Relaxed structures: V2O3

Biaxial strain was applied to V2O3 in the (0001) plane. Positive strain is tensile. The atoms and the rest of the lattice relaxed, so that the only stress is the imposed one.

V2O3 (R-3c), -0.75% biaxial strain in the (0001) plane, spin-polarized, relaxed in PBEsol (VASP):
{"group": "R-3c", "cell": {"a": 4.745, "c": 14.346}, "sites": [["O", "18e", 0, 0.3263, 0.25], ["V", "12c", 0, 0, 0.1605]]}

V2O3 (R-3c), +0.75% biaxial strain in the (0001) plane, spin-polarized, relaxed in PBEsol (VASP):
{"group": "R-3c", "cell": {"a": 4.816, "c": 14.143}, "sites": [["O", "18e", 0, 0.325, 0.25], ["V", "12c", 0, 0, 0.1598]]}

V2O3 (R-3c), +1.5% biaxial strain in the (0001) plane, spin-polarized, relaxed in PBEsol (VASP):
{"group": "R-3c", "cell": {"a": 4.852, "c": 14.038}, "sites": [["O", "18e", 0, 0.3245, 0.25], ["V", "12c", 0, 0, 0.1595]]}

V2O3 (R-3c), +1.5% biaxial strain in the (0001) plane, other dimensions held, spin-polarized, relaxed in PBEsol (VASP):
{"group": "R-3c", "cell": {"a": 4.852, "c": 14.245}, "sites": [["O", "18e", 0, 0.3238, 0.25], ["V", "12c", 0, 0, 0.1597]]}
